Triclinic Ag2AlFeCl6I2 from first principles

Ag2AlFeCl6I2 was modelled from AgFeCl3I (P1) by making a 1 + 1 superlattice of Fe and Al (001) planes (on the ordered crystal's own axes).

We optimised the atoms and lattice with plane-wave r2SCAN in VASP. For comparison we relaxed it with the hybrid HSE06 (VASP).

Computing times, on virtual CPUs of a shared Intel Xeon server
Method | k-points | One run
r2SCAN (VASP) | 5×4×3 | not given
r2SCAN (GPAW) | 5×4×3 | 9.8 min on 8 CPUs
mTASK (VASP) | 5×4×3 | not given
HSE06 (VASP) | 3×2×2 | not given
DD-RSH-CAM (VASP) | 3×3×1 | not given
One run is the wall time to compute the 12-atom cell from scratch, at fixed geometry with those k-points, plus any analysis of its bands, orbitals and charges, which differs between methods. One run of DD-RSH-CAM (VASP) leaves out the run for its permittivity. Semilocal runs correct the energies, forces and stresses of HSE06 (VASP) for a coarse k-mesh, and a single run's time leaves them out.

Spin-orbit coupling is left out of the properties listed below, though the crystal holds I. The formation energy's elemental references include the I2 molecule. The HSE06 k-mesh is coarse, which can put its gap about 0.1 eV off. The spins were started parallel, and another order may lie lower.

The crystal is triclinic (P1). Its primitive cell in fractional coordinates:
a, b, c = 5.839, 6.021, 10.876 Å; α, β, γ = 94.71°, 90.7°, 94.61°
Cl 0.7017 0.7877 0.1303
Cl 0.2128 0.2789 0.6282
Cl 0.7407 0.2196 0.3687
Cl 0.2455 0.7177 0.8762
Cl 0.3144 0.217 0.1406
Cl 0.8096 0.714 0.6379
Al 0.5094 0.0081 0.2458
Fe 0.0123 0.5028 0.746
Ag 0.4927 0.5085 0.4896
Ag 0.9988 0.0036 0.9867
I 0.2224 0.7763 0.368
I 0.7247 0.2685 0.8674

Property | Method and value
Band gap (eV) | r2SCAN gives 1.38, HSE06 gives 2.59
Formation energy (eV/atom) | r2SCAN gives −1.042, HSE06 gives −1.025
Spin moment per atom (μB) | r2SCAN gives 0.42, HSE06 gives 0.42
Volume per atom (Å³) | r2SCAN gives 31.65, HSE06 gives 35.52

In r2SCAN the valence edge is mainly I p and Ag d; the conduction edge is mainly Fe d. The hybrid DD-RSH-CAM in the program VASP disagrees on the band gap, giving 4.60 eV. PBEsol+DMFT in the program w2dynamics has no result, as it moved more charge than its fixed density allows.

At 0 K, the machine-learned potential MACE-MPA-0 finds no imaginary vibration in a supercell of 48 atoms.